Relaxed structures: Mg4PtCu

In Mg4PtCu, every Pt atom was replaced by Ag or Au. Each began in the structure of Mg4PtCu, and the atoms and the lattice relaxed within its symmetry.

Mg4PtCu (I422), relaxed in BLYP (VASP):
{"group": "I422", "cell": {"a": 6.481, "c": 5.504}, "sites": [["Cu", "2b", 0, 0, 0.5], ["Mg", "8j", 0.1766, 0.3234, 0.25], ["Pt", "2a", 0, 0, 0]]}

Mg4PtCu (I422), relaxed in r2SCAN+SOC (our DFT code):
{"group": "I422", "cell": {"a": 6.406, "c": 5.296}, "sites": [["Cu", "2b", 0, 0, 0.5], ["Mg", "8j", 0.1717, 0.3283, 0.25], ["Pt", "2a", 0, 0, 0]]}

Mg4PtCu (I422), relaxed in TM (VASP):
{"group": "I422", "cell": {"a": 6.386, "c": 5.244}, "sites": [["Cu", "2b", 0, 0, 0.5], ["Mg", "8j", 0.1691, 0.3309, 0.25], ["Pt", "2a", 0, 0, 0]]}

Mg4PtCu (I422), relaxed in LDA (SIESTA):
{"group": "I422", "cell": {"a": 6.3, "c": 5.202}, "sites": [["Cu", "2b", 0, 0, 0.5], ["Mg", "8j", 0.1698, 0.3302, 0.25], ["Pt", "2a", 0, 0, 0]]}

Mg4AgCu (I422), relaxed in BLYP (VASP):
{"group": "I422", "cell": {"a": 6.605, "c": 5.574}, "sites": [["Ag", "2a", 0, 0, 0], ["Cu", "2b", 0, 0, 0.5], ["Mg", "8j", 0.1701, 0.3299, 0.25]]}

Mg4AgCu (I422), relaxed in r2SCAN+SOC (our DFT code):
{"group": "I422", "cell": {"a": 6.504, "c": 5.423}, "sites": [["Ag", "2a", 0, 0, 0], ["Cu", "2b", 0, 0, 0.5], ["Mg", "8j", 0.1678, 0.3322, 0.25]]}

Mg4AgCu (I422), relaxed in TM (VASP):
{"group": "I422", "cell": {"a": 6.484, "c": 5.355}, "sites": [["Ag", "2a", 0, 0, 0], ["Cu", "2b", 0, 0, 0.5], ["Mg", "8j", 0.1657, 0.3343, 0.25]]}

Mg4AgCu (I422), relaxed in LDA (SIESTA):
{"group": "I422", "cell": {"a": 6.372, "c": 5.283}, "sites": [["Ag", "2a", 0, 0, 0], ["Cu", "2b", 0, 0, 0.5], ["Mg", "8j", 0.1666, 0.3334, 0.25]]}

Mg4AuCu (I422), relaxed in BLYP (VASP):
{"group": "I422", "cell": {"a": 6.574, "c": 5.569}, "sites": [["Au", "2a", 0, 0, 0], ["Cu", "2b", 0, 0, 0.5], ["Mg", "8j", 0.1713, 0.3287, 0.25]]}

Mg4AuCu (I422), relaxed in r2SCAN+SOC (our DFT code):
{"group": "I422", "cell": {"a": 6.508, "c": 5.317}, "sites": [["Au", "2a", 0, 0, 0], ["Cu", "2b", 0, 0, 0.5], ["Mg", "8j", 0.168, 0.332, 0.25]]}

Mg4AuCu (I422), relaxed in TM (VASP):
{"group": "I422", "cell": {"a": 6.494, "c": 5.259}, "sites": [["Au", "2a", 0, 0, 0], ["Cu", "2b", 0, 0, 0.5], ["Mg", "8j", 0.1654, 0.3346, 0.25]]}

Mg4AuCu (I422), relaxed in LDA (SIESTA):
{"group": "I422", "cell": {"a": 6.379, "c": 5.237}, "sites": [["Au", "2a", 0, 0, 0], ["Cu", "2b", 0, 0, 0.5], ["Mg", "8j", 0.1665, 0.3335, 0.25]]}
